Relaxed structures: Ag5Li3

Hydrostatic pressure was applied to Ag5Li3. The atoms and the lattice relaxed at each pressure.

Ag5Li3 (P4/mmm), relaxed in r2SCAN (VASP) (doubtful):
{"group": "P4/mmm", "cell": {"a": 2.893, "c": 16.799}, "sites": [["Ag", "1b", 0, 0, 0.5], ["Ag", "2g", 0, 0, 0.2535], ["Ag", "2h", 0.5, 0.5, 0.3772], ["Li", "1a", 0, 0, 0], ["Li", "2h", 0.5, 0.5, 0.1424]]}

Ag5Li3 (P4/mmm), relaxed in PBEsol (GPAW):
{"group": "P4/mmm", "cell": {"a": 2.862, "c": 16.648}, "sites": [["Ag", "1b", 0, 0, 0.5], ["Ag", "2g", 0, 0, 0.2551], ["Ag", "2h", 0.5, 0.5, 0.3779], ["Li", "1a", 0, 0, 0], ["Li", "2h", 0.5, 0.5, 0.1423]]}

Ag5Li3 (P4/mmm), relaxed in WC (SIESTA):
{"group": "P4/mmm", "cell": {"a": 2.875, "c": 16.525}, "sites": [["Ag", "1b", 0, 0, 0.5], ["Ag", "2g", 0, 0, 0.2519], ["Ag", "2h", 0.5, 0.5, 0.3763], ["Li", "1a", 0, 0, 0], ["Li", "2h", 0.5, 0.5, 0.1392]]}

Ag5Li3 (P4/mmm), at 3 GPa, relaxed in r2SCAN (VASP):
{"group": "P4/mmm", "cell": {"a": 2.869, "c": 15.921}, "sites": [["Ag", "1b", 0, 0, 0.5], ["Ag", "2g", 0, 0, 0.242], ["Ag", "2h", 0.5, 0.5, 0.3714], ["Li", "1a", 0, 0, 0], ["Li", "2h", 0.5, 0.5, 0.1306]]}

Ag5Li3 (P4/mmm), at 3 GPa, relaxed in PBEsol (GPAW):
{"group": "P4/mmm", "cell": {"a": 2.836, "c": 15.898}, "sites": [["Ag", "1b", 0, 0, 0.5], ["Ag", "2g", 0, 0, 0.2448], ["Ag", "2h", 0.5, 0.5, 0.3727], ["Li", "1a", 0, 0, 0], ["Li", "2h", 0.5, 0.5, 0.1319]]}

Ag5Li3 (P4/mmm), at 3 GPa, relaxed in WC (SIESTA):
{"group": "P4/mmm", "cell": {"a": 2.852, "c": 15.803}, "sites": [["Ag", "1b", 0, 0, 0.5], ["Ag", "2g", 0, 0, 0.2423], ["Ag", "2h", 0.5, 0.5, 0.3715], ["Li", "1a", 0, 0, 0], ["Li", "2h", 0.5, 0.5, 0.1304]]}

Ag5Li3 (P4/mmm), at 6 GPa, relaxed in r2SCAN (VASP):
{"group": "P4/mmm", "cell": {"a": 2.882, "c": 14.931}, "sites": [["Ag", "1b", 0, 0, 0.5], ["Ag", "2g", 0, 0, 0.232], ["Ag", "2h", 0.5, 0.5, 0.3663], ["Li", "1a", 0, 0, 0], ["Li", "2h", 0.5, 0.5, 0.1219]]}

Ag5Li3 (P4/mmm), at 6 GPa, relaxed in PBEsol (GPAW):
{"group": "P4/mmm", "cell": {"a": 2.82, "c": 15.31}, "sites": [["Ag", "1b", 0, 0, 0.5], ["Ag", "2g", 0, 0, 0.2371], ["Ag", "2h", 0.5, 0.5, 0.3689], ["Li", "1a", 0, 0, 0], ["Li", "2h", 0.5, 0.5, 0.1245]]}

Ag5Li3 (P4/mmm), at 6 GPa, relaxed in WC (SIESTA):
{"group": "P4/mmm", "cell": {"a": 2.87, "c": 14.801}, "sites": [["Ag", "1b", 0, 0, 0.5], ["Ag", "2g", 0, 0, 0.2324], ["Ag", "2h", 0.5, 0.5, 0.3665], ["Li", "1a", 0, 0, 0], ["Li", "2h", 0.5, 0.5, 0.1217]]}

Ag5Li3 (P4/mmm), at 9 GPa, relaxed in r2SCAN (VASP):
{"group": "P4/mmm", "cell": {"a": 2.869, "c": 14.534}, "sites": [["Ag", "1b", 0, 0, 0.5], ["Ag", "2g", 0, 0, 0.2279], ["Ag", "2h", 0.5, 0.5, 0.3642], ["Li", "1a", 0, 0, 0], ["Li", "2h", 0.5, 0.5, 0.1181]]}

Ag5Li3 (P4/mmm), at 9 GPa, relaxed in PBEsol (GPAW):
{"group": "P4/mmm", "cell": {"a": 2.825, "c": 14.621}, "sites": [["Ag", "1b", 0, 0, 0.5], ["Ag", "2g", 0, 0, 0.2298], ["Ag", "2h", 0.5, 0.5, 0.3652], ["Li", "1a", 0, 0, 0], ["Li", "2h", 0.5, 0.5, 0.1181]]}

Ag5Li3 (P4/mmm), at 9 GPa, relaxed in WC (SIESTA):
{"group": "P4/mmm", "cell": {"a": 2.892, "c": 13.985}, "sites": [["Ag", "1b", 0, 0, 0.5], ["Ag", "2g", 0, 0, 0.2256], ["Ag", "2h", 0.5, 0.5, 0.363], ["Li", "1a", 0, 0, 0], ["Li", "2h", 0.5, 0.5, 0.1162]]}

Ag5Li3 (P4/mmm), at 12 GPa, relaxed in r2SCAN (VASP) (doubtful):
{"group": "P4/mmm", "cell": {"a": 2.873, "c": 14.047}, "sites": [["Ag", "1b", 0, 0, 0.5], ["Ag", "2g", 0, 0, 0.2238], ["Ag", "2h", 0.5, 0.5, 0.3621], ["Li", "1a", 0, 0, 0], ["Li", "2h", 0.5, 0.5, 0.1154]]}

Ag5Li3 (P4/mmm), at 12 GPa, relaxed in PBEsol (GPAW):
{"group": "P4/mmm", "cell": {"a": 2.822, "c": 14.176}, "sites": [["Ag", "1b", 0, 0, 0.5], ["Ag", "2g", 0, 0, 0.2253], ["Ag", "2h", 0.5, 0.5, 0.3629], ["Li", "1a", 0, 0, 0], ["Li", "2h", 0.5, 0.5, 0.1144]]}
